Relaxed structures: Mo4SSe7

In Mo4SSe7, every Mo atom was replaced by Sn or W. Each began in the structure of Mo4SSe7, and the atoms and the lattice relaxed within its symmetry.

Sn4SSe7 (P3m1), held on the lattice of Mo4SSe7, relaxed in PBE+D3(BJ) (VASP):
{"group": "P3m1", "cell": {"a": 3.261, "c": 25.29}, "sites": [["S", "1b", "1/3", "2/3", 0.3029], ["Se", "1b", "1/3", "2/3", 0.4584], ["Se", "1b", "1/3", "2/3", 0.7891], ["Se", "1b", "1/3", "2/3", 0.9596], ["Se", "1c", "2/3", "1/3", 0.04], ["Se", "1c", "2/3", "1/3", 0.2093], ["Se", "1c", "2/3", "1/3", 0.5362], ["Se", "1c", "2/3", "1/3", 0.7077], ["Sn", "1b", "1/3", "2/3", 0.129], ["Sn", "1b", "1/3", "2/3", 0.6238], ["Sn", "1c", "2/3", "1/3", 0.3694], ["Sn", "1c", "2/3", "1/3", 0.8746]]}
